Relaxed structures: Cs2CdI4

In Cs2CdI4, one Cd atom in 4 was replaced by Al or Ga. All runs used one cell of 28 atoms, in which the atoms and the lattice relaxed.

Cs2CdI4 (P21/m), relaxed in HSE06:
{"group": "P2_1/m", "cell": {"a": 8.294, "b": 8.584, "c": 11.033, "beta": 109.41}, "sites": [["Cd", "2e", 0.294, 0.25, 0.7133], ["Cs", "2e", 0.2123, 0.75, 0.9195], ["Cs", "2e", 0.2996, 0.75, 0.4598], ["I", "2e", 0.0764, 0.25, 0.8589], ["I", "2e", 0.1282, 0.25, 0.4462], ["I", "4f", 0.4842, 0.0064, 0.2243]]}

Al substituting for Cd in Cs2CdI4 (P21/m), 1 in 4, spin-polarized, relaxed in HSE06:
28
Lattice="-4.284 0 10.5469 8.2633 8.5067 -0.1462 -8.2633 8.5067 0.1462" pbc="T T T"
Cs 2.069 6.348 0.73
Cs -6.194 6.412 0.876
I 1.354 2.127 1.051
I 1.188 10.633 1.494
I 5.16 8.429 2.29
I -3.103 4.331 2.436
I -3.386 8.618 2.554
I -3.386 12.649 2.554
Cd 3.555 10.633 2.984
Al -4.984 10.633 3.297
Cs -0.417 2.127 4.635
I 0.793 6.397 4.626
I -7.471 6.363 4.772
Cs -0.671 10.633 4.875
Cs -3.63 6.366 5.779
I 3.194 10.633 5.764
Cs -3.63 14.901 5.779
I -4.594 10.633 6.103
Cd 0.439 6.352 7.413
Cd -7.824 6.408 7.559
I -1.189 4.156 7.996
I -9.453 8.604 8.143
I -1.12 8.548 8.163
I -1.12 12.719 8.163
I -5.514 6.534 9.124
I -5.514 14.733 9.124
Cs 1.898 10.633 9.638
Cs -6.425 10.633 9.736

Al substituting for Cd in Cs2CdI4 (P21/m), 1 in 4, spin-polarized, relaxed in PBEsol:
28
Lattice="-3.8648 0 10.3038 7.7987 8.2156 -0.0028 -7.7987 8.2156 0.0028" pbc="T T T"
Cs 1.952 6.148 0.816
Cs -5.847 6.176 0.819
I 1.305 2.054 1.091
I 1.167 10.269 1.424
I -2.723 4.259 2.228
I 5.076 8.065 2.225
I -3.006 8.261 2.426
I -3.006 12.278 2.426
Cd 3.515 10.269 2.887
Al -4.62 10.269 3.164
Cs -0.413 2.054 4.631
I 0.773 6.118 4.566
I -7.026 6.205 4.569
Cs -0.515 10.269 4.788
Cs -3.295 6.143 5.587
Cs -3.295 14.395 5.587
I 3.258 10.269 5.667
I -4.282 10.269 5.954
Cd 0.472 6.127 7.346
Cd -7.327 6.196 7.349
I -1.158 3.972 7.953
I -1.059 8.325 8.043
I -8.956 8.351 7.956
I -1.059 12.214 8.043
I -5.054 6.301 8.912
I -5.054 14.238 8.912
Cs 2.004 10.269 9.404
Cs -5.937 10.269 9.477

Al substituting for Cd in Cs2CdI4 (P21/m), 1 in 4, spin-polarized, relaxed in r2SCAN:
28
Lattice="-3.94 0 10.5229 7.966 8.3961 0.0029 -7.966 8.3961 -0.0029" pbc="T T T"
Cs -6.012 6.32 0.842
Cs 1.954 6.274 0.845
I 1.329 2.099 1.132
I 1.183 10.495 1.503
I -2.824 4.325 2.277
I 5.142 8.269 2.28
I -3.125 8.477 2.479
I -3.125 12.513 2.479
Cd 3.57 10.495 2.953
Al -4.725 10.495 3.212
Cs -0.413 2.099 4.73
I -7.158 6.311 4.692
I 0.808 6.283 4.695
Cs -0.548 10.495 4.923
Cs -3.339 6.286 5.693
Cs -3.339 14.704 5.693
I 3.314 10.495 5.764
I -4.391 10.495 6.057
Cd -7.459 6.33 7.502
Cd 0.507 6.264 7.505
I -1.132 4.086 8.108
I -9.098 8.508 8.105
I -1.024 8.481 8.233
I -1.024 12.51 8.233
I -5.155 6.439 9.067
I -5.155 14.551 9.067
Cs 2.1 10.495 9.594
Cs -6.023 10.495 9.661

Ga substituting for Cd in Cs2CdI4 (P21/m), 1 in 4, spin-polarized, relaxed in HSE06:
28
Lattice="-4.3722 0 10.5331 8.304 8.529 -0.1994 -8.304 8.529 0.1994" pbc="T T T"
Cs 2.086 6.378 0.76
Cs -6.218 6.416 0.959
I 1.216 2.132 1.31
I 1.196 10.661 1.449
I 5.164 8.457 2.227
I -3.14 4.336 2.426
I -3.187 8.538 2.462
I -3.187 12.784 2.462
Cd 3.568 10.661 2.916
Ga -4.799 10.661 3.171
I 0.713 6.398 4.622
Cs -0.6 2.132 4.748
I -7.591 6.395 4.822
Cs -0.658 10.661 4.824
Cs -3.708 6.395 5.749
I 3.231 10.661 5.703
Cs -3.708 14.928 5.749
I -4.974 10.661 6.003
Cd 0.368 6.385 7.409
Cd -7.936 6.409 7.609
I -1.247 4.194 8.072
I -1.224 8.581 8.114
I -1.224 12.742 8.114
I -9.551 8.6 8.272
I -5.584 6.446 9.105
I -5.584 14.876 9.105
Cs 1.836 10.661 9.556
Cs -6.47 10.661 9.747

Ga substituting for Cd in Cs2CdI4 (P21/m), 1 in 4, spin-polarized, relaxed in PBEsol:
28
Lattice="-3.9662 0 10.2867 7.831 8.2395 -0.0704 -7.831 8.2395 0.0704" pbc="T T T"
Cs 1.95 6.162 0.846
Cs -5.881 6.197 0.916
I 1.184 2.06 1.278
I 1.144 10.299 1.419
I 5.063 8.105 2.183
I -2.768 4.254 2.254
I -2.823 8.186 2.302
I -2.823 12.413 2.302
Cd 3.498 10.299 2.855
Ga -4.409 10.299 3.008
I -7.167 6.149 4.634
I 0.664 6.211 4.564
Cs -0.525 2.06 4.692
Cs -0.564 10.299 4.772
Cs -3.383 6.178 5.555
I 3.233 10.299 5.635
Cs -3.383 14.421 5.555
I -4.536 10.299 5.827
Cd 0.379 6.178 7.343
Cd -7.452 6.181 7.413
I -1.204 3.996 7.984
I -1.195 8.352 8.036
I -1.195 12.247 8.036
I -9.035 8.363 8.054
I -5.127 6.218 8.891
I -5.127 14.38 8.891
Cs 1.897 10.299 9.341
Cs -5.943 10.299 9.428

Ga substituting for Cd in Cs2CdI4 (P21/m), 1 in 4, spin-polarized, relaxed in r2SCAN:
28
Lattice="-4.0467 0 10.4991 8.0128 8.417 -0.0631 -8.0128 8.417 0.0631" pbc="T T T"
Cs -6.045 6.334 0.921
Cs 1.968 6.292 0.858
I 1.231 2.104 1.279
I 1.18 10.521 1.483
I -2.877 4.319 2.315
I 5.136 8.307 2.252
I -2.977 8.417 2.373
I -2.977 12.625 2.373
Cd 3.558 10.521 2.938
Ga -4.57 10.521 3.092
I -7.29 6.285 4.737
I 0.723 6.34 4.674
Cs -0.505 2.104 4.773
Cs -0.602 10.521 4.882
Cs -3.431 6.314 5.67
I 3.277 10.521 5.744
Cs -3.431 14.728 5.67
I -4.622 10.521 5.962
Cd -7.588 6.317 7.545
Cd 0.425 6.309 7.482
I -1.172 4.106 8.121
I -9.184 8.519 8.184
I -1.157 8.502 8.194
I -1.157 12.54 8.194
I -5.245 6.355 9.049
I -5.245 14.687 9.049
Cs 1.976 10.521 9.54
Cs -6.054 10.521 9.63
